Ti3NbFe2B (Fd-3m)

The starting structure is that of Nb4Rh2C (Fd-3m), with Rh replaced by Fe, C replaced by B, and the Nb on one of its sites replaced by Ti.

VASP relaxed the atoms and the lattice in PBE, with PBE PAW potentials (B, Ti_pv, Fe_pv, Nb_pv), a 520 eV cutoff, Gaussian smearing of 0.1 eV and 4×4×4 k-points along the computed cell's own vectors. The spins are collinear and spin–orbit coupling is left out, so no moment has an orbital part. An atom's moment is the part within a sphere round it, so the atoms' moments needn't add up to the cell's.

Computing times, on virtual CPUs of a shared Intel Xeon server
Method | k-points | Work | Runs | Total CPU time
PBE (VASP) | 4×4×4 | 1 cell of 28 atoms, relaxed | 4 | 8.9 h
A total includes any relaxation, mostly from another method's geometry, and further runs for band edges, spin states, other properties or references, whose cells and meshes can differ.

The PBE formation energy is against the pure elements, each relaxed by the same method, and has no fitted corrections. In a test on known compounds, such values lay typically 0.05 eV per atom from measured enthalpies, and over 0.18 in one case of ten. It doesn't show whether the crystal is stable against other compounds.

The crystal is cubic, Fd-3m (No. 227, origin choice 1), with a = 11.602 Å. These and the sites are of the conventional cell, and the computed one has 28 atoms.

Element | Site | Position | Spin moment in PBE (μB)
B | 16c | 0.1250, 0.1250, 0.1250 | 0.00
Ti | 48f | 0, 0, 0.1916 | 0.00
Fe | 32e | 0.0844, 0.0844, 0.4156 | 0.01
Nb | 16d | 0.1250, 0.1250, 0.6250 | 0.00

Property | Method and value
Net spin moment of the 28-atom cell | PBE gives 0.03 μB
Formation energy | PBE gives −0.182 eV/atom
Volume | PBE gives 13.94 Å³ per atom

In PBE the state given has no atom with a moment of 0.1 μB or more, and no gap or one of under 0.1 eV. Its spins started with sizes of 3 μB on Fe. The crystal was first relaxed from a start with parallel spins, and two other patterns of signs were then tried at that geometry. Both ended with much the same moments as the first. An order that wasn't tried may lie lower. The relaxation kept the symmetry of the atoms and their starting spins. Any distortions of under 0.02 Å were then averaged out.